Relaxed structures: CaCuN

In CaCuN, every Ca atom was replaced by Mg or Sr. Each began in the structure of CaCuN, and the atoms and the lattice relaxed within its symmetry.

CaCuN (P42/mmc), relaxed in PBEsol (VASP):
{"group": "P4_2/mmc", "cell": {"a": 3.652, "c": 6.702}, "sites": [["Ca", "2e", 0, 0, 0.25], ["Cu", "2b", 0.5, 0.5, 0], ["N", "2c", 0, 0.5, 0]]}

CaCuN (P42/mmc), relaxed in LDA (Quantum ESPRESSO):
{"group": "P4_2/mmc", "cell": {"a": 3.606, "c": 6.589}, "sites": [["Ca", "2e", 0, 0, 0.25], ["Cu", "2b", 0.5, 0.5, 0], ["N", "2c", 0, 0.5, 0]]}

MgCuN (P42/mmc), relaxed in PBEsol (VASP):
{"group": "P4_2/mmc", "cell": {"a": 3.564, "c": 5.766}, "sites": [["Cu", "2b", 0.5, 0.5, 0], ["Mg", "2e", 0, 0, 0.25], ["N", "2c", 0, 0.5, 0]]}

MgCuN (P42/mmc), relaxed in LDA (Quantum ESPRESSO):
{"group": "P4_2/mmc", "cell": {"a": 3.528, "c": 5.675}, "sites": [["Cu", "2b", 0.5, 0.5, 0], ["Mg", "2e", 0, 0, 0.25], ["N", "2c", 0, 0.5, 0]]}

SrCuN (P42/mmc), relaxed in PBEsol (VASP):
{"group": "P4_2/mmc", "cell": {"a": 3.712, "c": 7.395}, "sites": [["Cu", "2b", 0.5, 0.5, 0], ["N", "2c", 0, 0.5, 0], ["Sr", "2e", 0, 0, 0.25]]}

SrCuN (P42/mmc), relaxed in LDA (Quantum ESPRESSO):
{"group": "P4_2/mmc", "cell": {"a": 3.661, "c": 7.298}, "sites": [["Cu", "2b", 0.5, 0.5, 0], ["N", "2c", 0, 0.5, 0], ["Sr", "2e", 0, 0, 0.25]]}

SrCuN (P42/mmc), held on the lattice of CaCuN, relaxed in r2SCAN (VASP):
{"group": "P4_2/mmc", "cell": {"a": 3.678, "c": 6.764}, "sites": [["Cu", "2b", 0.5, 0.5, 0], ["N", "2c", 0, 0.5, 0], ["Sr", "2e", 0, 0, 0.25]]}

SrCuN (P42/mmc), held on the lattice of CaCuN, relaxed in PBEsol (VASP):
{"group": "P4_2/mmc", "cell": {"a": 3.652, "c": 6.702}, "sites": [["Cu", "2b", 0.5, 0.5, 0], ["N", "2c", 0, 0.5, 0], ["Sr", "2e", 0, 0, 0.25]]}

SrCuN (P42/mmc), held on the lattice of CaCuN, relaxed in LDA (Quantum ESPRESSO):
{"group": "P4_2/mmc", "cell": {"a": 3.606, "c": 6.589}, "sites": [["Cu", "2b", 0.5, 0.5, 0], ["N", "2c", 0, 0.5, 0], ["Sr", "2e", 0, 0, 0.25]]}
